Crystal record: NbWNi2Rh2 (Imm2)

NbWNi2Rh2 was derived from NbWRu2Co2 (Imm2; itself made from NbCo2 by substitution) by replacing Co by Rh, then replacing Ru by Ni.

Method
The geometry is from r2SCAN (our DFT code, 500 eV cutoff) under symmetry constraints. Values from the hybrid HSE06 (our DFT code) and PBEsol (our DFT code) follow a separate relaxation.

Computing times, on virtual CPUs of a shared AMD EPYC server
Method | k-points | One run
r2SCAN (our DFT code) | 11×11×11 | 2.4 min on 1 CPU
r2SCAN (VASP) | 11×11×11 | not given
PBEsol (our DFT code) | 11×11×11 | 1.9 min on 1 CPU
r2SCAN+rVV10 (our DFT code) | 11×11×11 | 2.5 min on 2 CPUs
HSE06 (our DFT code) | 9×9×9 | 68 s on 8 CPUs
HSEsol (our DFT code) | 9×9×9 | 75 s on 8 CPUs
RPA@r2SCAN (VASP) | n/a | not given
One run is the wall time to compute the 6-atom cell from scratch, at fixed geometry with those k-points, plus any analysis of its bands, orbitals and charges, which differs between methods. The RPA's time for a cell covers about twenty starts of its program, on the primitive cell and several k-meshes, which count as one run.

A machine-learned potential finds that this structure, once disturbed, distorts and gains at least 25 meV per atom. The properties listed below are for a state with no moment on Ni. HSE06 tends to make a metal's bands too wide and its moments too large, so a GGA is often nearer to measurement. The density of states is a broadened average over interpolated bands, and can be 20% or more from the value at the Fermi level itself.

Structure
The crystal is orthorhombic (Imm2). Its primitive cell in JSON:
{"lattice_angstrom": [[-2.3537, 2.5424, 3.4331], [2.3537, -2.5424, 3.4331], [2.3537, 2.5424, -3.4331]], "species": ["Rh", "Rh", "Nb", "Ni", "Ni", "W"], "fractional": [[0.8754, 0.6259, 0.2494], [0.3765, 0.6259, 0.7506], [0.0026, 0.0026, 0.0], [0.3771, 0.6273, 0.2502], [0.3771, 0.1269, 0.7498], [0.7414, 0.2414, 0.5]]}

Properties
Property | r2SCAN | HSE06 | PBEsol
Formation energy (eV/atom) | −0.062 | −0.021 | −0.092
Volume per atom (Å³) | 13.70 | 13.55 | 13.52
Density of states at E_F (states/eV per atom) | 1.15 | 0.81 | 1.20
Highest phonon at Γ (cm⁻¹) | n/a | n/a | 404

It has no band gap in r2SCAN, and the states at the Fermi level are mainly Ni d, W d and Rh d. It has none in HSE06 or HSEsol either.

Stability
At 0 K, PBEsol finds it unstable, with imaginary vibration at the zone centre (down to 71i cm⁻¹). The RPA's numerical error is about 5 meV per atom in a crystal with a clear gap and 15 in one without, or at times three times that, so it doesn't resolve smaller differences. Its formation energies count from magnetic elements whose own energies can be 0.1 to 0.2 eV per atom off. In RPA@r2SCAN (VASP), at the r2SCAN geometry, this crystal's formation energy from the elements is −0.048 eV/atom.